Magnetic moments of K2CoP2 (Cmcm)

The starting structure is that of K2PtAs2 (Cmcm), with Pt replaced by Co, and As replaced by P.

VASP relaxed the atoms and the lattice in PBE, with PBE PAW potentials (P, K_sv, Co), a 520 eV cutoff, Gaussian smearing of 0.1 eV and 5×5×5 k-points along the computed cell's own vectors. The spins are collinear and spin–orbit coupling is left out, so no moment has an orbital part. An atom's moment is the part within a sphere round it, so the atoms' moments needn't add up to the cell's. In a test, such moments on V to Ni lay typically 0.2 to 0.4 μB from measured ordered moments. In a test, a search of spin orders like the one below ended with antiparallel spins for three in four known antiferromagnets, and with parallel ones for seven in eight ferromagnets.

Computing times, on virtual CPUs of a shared server
Method | k-points | Work | Runs | Total CPU time
PBE (VASP) | 5×5×5 | 1 cell of 10 atoms, relaxed | 7 | 3.5 h
A total includes any relaxation, mostly from another method's geometry, and further runs for band edges, spin states, other properties or references, whose cells and meshes can differ.

The PBE formation energy is against the pure elements, each relaxed by the same method, and has no fitted corrections. In a test on known compounds, such values lay typically 0.05 eV per atom from measured enthalpies, and over 0.18 in one case of ten. It doesn't show whether the crystal is stable against other compounds.

Net spin moment of the 10-atom cell: PBE gives 1.63 μB
Formation energy: PBE gives −0.382 eV/atom
Volume: PBE gives 24.95 Å³ per atom

In PBE the state given has parallel spins, and no gap or one of under 0.1 eV. Its spins started with sizes of 2.5 μB on Co. The crystal was first relaxed from a start with parallel spins, and two other patterns of signs were then tried at that geometry. The first state is the one given. The nearest other had antiparallel spins that cancel, and lay within 1 meV per atom of Co of it, above or below. So small a difference leaves the true order open. The relaxation kept the symmetry of the atoms and their starting spins. Any distortions of under 0.02 Å were then averaged out.

The crystal is orthorhombic (Cmcm). Its 10-atom cell in extended XYZ format, in Å:
10
Lattice="3.2212 -7.2775 0 3.2212 7.2775 0 0 0 5.3214" pbc="T T T"
P 5.349 1.478 1.33
P 5.349 -1.478 3.991
P 1.093 -1.478 3.991
P 1.093 1.478 1.33
K 3.221 -1.149 1.33
K 3.221 1.149 3.991
K 3.221 4.145 1.33
K 3.221 -4.145 3.991
Co 0 0 2.661
Co 0 0 0

Spin moments in μB, in the same order of atoms:
PBE: 0.00 0.00 0.00 0.00 0.00 0.00 0.00 0.00 0.82 0.82